Crystal record: Zn2SiGeP4 (Pc)

This crystal was built from ZnGeN2 (Pna21) by replacing 50% of the Ge by Si in an ordered pattern, then replacing N by P.

How was it computed?
The geometry is from r2SCAN (VASP, 520 eV cutoff) under symmetry constraints. Single-point runs followed with the hybrid B3LYP (VASP). Values from PBEsol (VASP) follow a separate relaxation.

Computing times, on virtual CPUs of a shared server
Method | k-points | One run
r2SCAN (VASP) | 4×3×4 | 4.6 min on 8 CPUs
PBEsol (VASP) | 4×3×4 | 3.3 min on 2 CPUs
MS2 (VASP) | 4×3×4 | 13 min on 2 CPUs
B3LYP (VASP) | 2×2×2 | 5.2 min on 8 CPUs
One run is the wall time to compute the 16-atom cell from scratch, at fixed geometry with those k-points, plus any analysis of its bands, orbitals and charges, which differs between methods.

The formation energy's elemental references include orthorhombic P.

Where are the atoms?
The crystal is monoclinic (Pc). Its primitive cell in extended XYZ format, in Å:
16
Lattice="-6.5171 0 0 0 0.0116 -7.6192 0 -6.2497 -0.0046" pbc="T T T"
P -3.81 -2.368 -6.618
P -2.62 -5.5 -0.963
P -5.965 -5.499 -2.811
P -0.638 -2.369 -4.77
P -3.738 -2.342 -2.911
P -0.483 -2.26 -0.944
P -6.037 -5.461 -6.723
P -2.776 -5.379 -4.756
Zn -3.817 -0.004 -6.675
Zn -5.959 -3.135 -2.867
Zn -2.671 -3.136 -0.952
Zn -0.587 -0.005 -4.759
Si -0.497 -6.245 -0.965
Si -2.762 -3.115 -4.773
Ge -6.017 -3.116 -6.657
Ge -3.759 0.003 -2.845

What does the calculation predict?
Band gap (eV): r2SCAN gives 1.33, B3LYP gives 2.36, PBEsol gives 0.96
Formation energy (eV/atom): r2SCAN gives −0.335, PBEsol gives −0.253
Volume per atom (Å³): r2SCAN gives 19.40, PBEsol gives 19.23
Harmonic-mean electron mass (m_e): r2SCAN gives 0.447, PBEsol gives 0.427

In r2SCAN the gap is indirect; the valence edge is mainly P p; the conduction edge is mainly P p and Ge s.

What is known of its stability?
At 0 K, the machine-learned potential MACE-MPA-0 finds no imaginary vibration in a supercell of 64 atoms.